Cu3BiS4 (Pmn21)

The starting structure is a calculated one from the Alexandria database (agm003556899).

Method
Our DFT code relaxed the cell in r2SCAN, with our DFT code's soft PAW datasets, plane waves to 500 eV, Gaussian smearing of 0.1 eV. That geometry also served for the hybrid HSE06 (our DFT code). A copy was also relaxed with PBEsol (our DFT code) and the machine-learned potential PET-OMAD-S.

Computing times, on virtual CPUs of a shared Intel Xeon server
Method | k-points | One run
r2SCAN (our DFT code) | 5×5×5 | 4.4 min on 2 CPUs
r2SCAN (GPAW) | 5×5×5 | not given
PBEsol (our DFT code) | 5×5×5 | 2.8 min on 2 CPUs
r2SCAN (our DFT code, second run) | 5×5×5 | 4.4 min on 2 CPUs
HSE06 (our DFT code) | 5×5×5 | 4.8 min on 8 CPUs
PET-OMAD-S | n/a | under 1 s on 1 CPU
One run is the wall time to compute the 16-atom cell from scratch, at fixed geometry with those k-points, plus any analysis of its bands, orbitals and charges, which differs between methods.

The formation energy's elemental references include the S8 molecule. HSE06 tends to make a metal's bands too wide and its moments too large, so a GGA is often nearer to measurement. The density of states is a broadened average over interpolated bands, and can be 20% or more from the value at the Fermi level itself.

Properties
Formation energy (eV/atom): r2SCAN gives −0.308, PBEsol gives −0.251, PET-OMAD-S gives −0.252
Volume per atom (Å³): r2SCAN gives 20.16, PBEsol gives 19.60, PET-OMAD-S gives 19.63
Bulk modulus (GPa): PBEsol gives 79
Density of states within 0.4 eV of E_F (states/eV per atom): r2SCAN gives 0.64, HSE06 gives 0.48, PBEsol gives 0.62
Shear modulus (GPa): PBEsol gives 16
Debye temperature from elasticity (K): PBEsol gives 213

It has no band gap in r2SCAN, and the states at the Fermi level are mainly S p and Cu d. It has none in HSE06 either.

Stability
At 0 K, PBEsol finds no imaginary vibration at the zone centre, though PET-OMAD-S finds it unstable, with imaginary vibration at the zone centre (down to 60i cm⁻¹).

Structure
data_Cu3BiS4
_symmetry_space_group_name_H-M 'Pmn21'
_symmetry_Int_Tables_number 31
_cell_length_a 7.633
_cell_length_b 6.565
_cell_length_c 6.435
_cell_angle_alpha 90
_cell_angle_beta 90
_cell_angle_gamma 90
loop_
_atom_site_label
_atom_site_fract_x
_atom_site_fract_y
_atom_site_fract_z
S1 0 0.1564 0.4242
S2 0 0.792 0.8481
S3 0.2231 0.6472 0.3437
Cu1 0 0.8214 0.4978
Cu2 0.2489 0.3327 0.4929
Bi1 0 0.1666 0.0006